Relaxed structures: HfZr2O6

In HfZr2O6, every Hf atom was replaced by Ti or Ge. Each began in the structure of HfZr2O6, and the atoms and the lattice relaxed within its symmetry.

TiZr2O6 (Immm), unstable to distortion according to a learned potential, relaxed in PBE:
{"group": "Immm", "cell": {"a": 3.577, "b": 5.028, "c": 10.599}, "sites": [["O", "4h", 0, 0.2608, 0.5], ["O", "8l", 0, 0.2456, 0.1617], ["Ti", "2a", 0, 0, 0], ["Zr", "4i", 0, 0, 0.3357]]}

GeZr2O6 (Immm), unstable to distortion according to a learned potential, relaxed in PBE:
{"group": "Immm", "cell": {"a": 3.556, "b": 5.043, "c": 10.681}, "sites": [["Ge", "2a", 0, 0, 0], ["O", "4h", 0, 0.262, 0.5], ["O", "8l", 0, 0.2431, 0.1612], ["Zr", "4i", 0, 0, 0.335]]}

GeZr2O6 (Immm), held on the lattice of HfZr2O6, relaxed in PBE:
{"group": "Immm", "cell": {"a": 3.613, "b": 5.11, "c": 10.84}, "sites": [["Ge", "2a", 0, 0, 0], ["O", "4h", 0, 0.2604, 0.5], ["O", "8l", 0, 0.2442, 0.1618], ["Zr", "4i", 0, 0, 0.335]]}
